Computed properties of Pb2Ge3ZnTe6 (P4/mmm)

This crystal was built from Pb2Sn3ZnTe6 (P4/mmm; itself made from PbSnTe2 by substitution) by replacing Sn by Ge.

Method
We optimised the atoms and lattice with plane-wave r2SCAN in our DFT code, keeping the symmetry. We then ran LDA (VASP) on the result. For comparison we relaxed it with PBEsol (our DFT code) and the machine-learned potential PET-MAD-S 1.6.

Computing times, on virtual CPUs of a shared Intel Xeon (Granite Rapids) server
Method | k-points | One run
r2SCAN (our DFT code) | 7×7×2 | 2.4 min on 2 CPUs
r2SCAN (GPAW) | 7×7×2 | not given
PBEsol (our DFT code) | 7×7×2 | 2.2 min on 1 CPU
LDA (VASP) | 7×7×2 | not given
r2SCAN+rVV10 (our DFT code) | 7×7×2 | 81 s on 2 CPUs
PET-MAD-S 1.6 | n/a | under 1 s on 1 CPU
One run is the wall time to compute the 12-atom cell from scratch, at fixed geometry with those k-points, plus any analysis of its bands, orbitals and charges, which differs between methods.

A machine-learned potential finds that this structure, once disturbed, distorts and gains at least 48 meV per atom. Spin-orbit coupling is left out of the properties listed below, though the crystal holds Pb and Te.

Structure
The crystal is tetragonal, P4/mmm (No. 123), with a = 4.392 Å, c = 18.247 Å. Its sites are Zn 1a (0, 0, 0); Ge 2h (1/2, 1/2, 0.1560), 1d (1/2, 1/2, 1/2); Te 2g (0, 0, 0.1484), 1c (1/2, 1/2, 0), 1b (0, 0, 1/2), 2h (1/2, 1/2, 0.3325); Pb 2g (0, 0, 0.3274). Zn has 6 Te at 2.71 to 3.11 Å; Ge has 6 Te at 2.85 to 3.22 Å.

Properties
Method | Band gap (eV) | Formation energy (eV/atom) | Volume per atom (Å³)
r2SCAN | 0.10 | −0.146 | 29.33
PBEsol | 0.00 | −0.134 | 28.12
PET-MAD-S 1.6 | n/a | −0.161 | 29.50
LDA | 0.00 | n/a | n/a

Stability
At 0 K, PET-MAD-S 1.6 finds it unstable, with imaginary vibration at the zone centre (down to 120i cm⁻¹).